Crystal record: Cr6ZnSi (P4/mmm)

Cr6ZnSi was modelled from Fe6SnSi (P4/mmm) by replacing Sn by Zn, then replacing Fe by Cr.

Structure relaxed by r2SCAN in our DFT code. Relaxed separately: the machine-learned potential PET-OMat-S and LDA (VASP).

Computing times, on virtual CPUs of a shared AMD EPYC server
Method | k-points | One run
r2SCAN (our DFT code) | 9×9×6 | 89 s on 1 CPU
LDA (VASP) | 9×9×6 | not given
r2SCAN (our DFT code, second run) | 9×9×6 | 61 s on 1 CPU
rMS-RPBEl (VASP) | 9×9×6 | not given
PET-OMat-S | n/a | under 1 s on 1 CPU
PBEsol+DMFT (w2dynamics) | 10×10×8 | not given
One run is the wall time to compute the 8-atom cell from scratch, at fixed geometry with those k-points, plus any analysis of its bands, orbitals and charges, which differs between methods. DMFT's k-points and times are for primitive cells, which can have fewer atoms, and one run covers its bands and all the iterations of its loop.

r2SCAN tends to overstate a metal's moments. The density of states is a broadened average over interpolated bands, and can be 20% or more from the value at the Fermi level itself. Bulk Cr6ZnSi was computed with parallel spins. At its relaxed geometry under PBEsol, one antiparallel start ends within 15 meV per magnetic atom, so the true order is left open. That test may not hold for r2SCAN, which finds much larger moments.

Property | Method and value
Formation energy (eV/atom) | PET-OMat-S gives 0.032
Volume per atom (Å³) | PET-OMat-S gives 12.34
Bulk modulus (GPa) | PET-OMat-S gives 112
Density of states at E_F (states/eV per atom) | LDA gives 0.92

The hybrid HSE06 in our DFT code has no result, as its electronic state failed the program's own checks. The hybrid HISS in our DFT code has no result, as its electronic state failed the program's own checks. Dynamical mean-field theory (PBEsol+DMFT in w2dynamics; U = 4.5 eV and J = 0.7 eV on Cr d) describes the paramagnet at 600 K. Such results depend on U and J. The paramagnet is a metal whose quasiparticles are damped, so its mass enhancement is rough. It has a mass enhancement of 2.4 and unscreened d moments of up to 1.3 μB.

At 0 K, r2SCAN finds no imaginary vibration at the zone centre.

The crystal is tetragonal (P4/mmm). Its primitive cell in POSCAR format:
Cr6ZnSi
1.0
0 -2.9708 2.9708
0 2.9708 2.9708
-5.9308 0 0
Si Cr Zn
1 6 1
Direct
0.5 0.5 0
0 0 0
0.5 0.5 0.5
0 0.5 0.2477
0 0.5 0.7523
0.5 0 0.2477
0.5 0 0.7523
0 0 0.5